Relaxed structures: Ge2Bi2SeSTe3

Hydrostatic pressure was applied to Ge2Bi2SeSTe3. The atoms and the lattice relaxed at each pressure.

Ge2Bi2SeSTe3 (Cm), at 2 GPa, relaxed in PBEsol (VASP):
{"group": "Cm", "cell": {"a": 13.023, "b": 5.84, "c": 9.166, "beta": 134.69}, "sites": [["Bi", "2a", 0.1043, 0, 0.8057], ["Bi", "2a", 0.3853, 0.5, 0.1786], ["Ge", "2a", 0.2702, 0, 0.3569], ["Ge", "2a", 0.4961, 0, 0.9789], ["S", "2a", 0.0252, 0, 0.0301], ["Se", "2a", 0.0866, 0.5, 0.7959], ["Te", "2a", 0.2121, 0, 0.6088], ["Te", "2a", 0.2883, 0.5, 0.4004], ["Te", "2a", 0.4319, 0, 0.2447]]}

Ge2Bi2SeSTe3 (Cm), at 4 GPa, relaxed in PBEsol (VASP):
{"group": "Cm", "cell": {"a": 12.796, "b": 5.767, "c": 9.025, "beta": 134.32}, "sites": [["Bi", "2a", 0.1065, 0, 0.4031], ["Bi", "2a", 0.382, 0.5, 0.59], ["Ge", "2a", 0.2721, 0, 0.1851], ["Ge", "2a", 0.4958, 0, 0.0113], ["S", "2a", 0.0224, 0, 0.0187], ["Se", "2a", 0.0822, 0.5, 0.3779], ["Te", "2a", 0.211, 0, 0.8159], ["Te", "2a", 0.2877, 0.5, 0.1725], ["Te", "2a", 0.4404, 0, 0.6255]]}

Ge2Bi2SeSTe3 (Cm), at 8 GPa, relaxed in PBEsol (VASP):
{"group": "Cm", "cell": {"a": 12.449, "b": 5.647, "c": 8.814, "beta": 133.75}, "sites": [["Bi", "2a", 0.112, 0, 0.4063], ["Bi", "2a", 0.3777, 0.5, 0.5869], ["Ge", "2a", 0.2725, 0, 0.1872], ["Ge", "2a", 0.4962, 0, 0.0094], ["S", "2a", 0.0157, 0, 0.014], ["Se", "2a", 0.0753, 0.5, 0.3768], ["Te", "2a", 0.2098, 0, 0.8173], ["Te", "2a", 0.2874, 0.5, 0.1674], ["Te", "2a", 0.4534, 0, 0.6346]]}
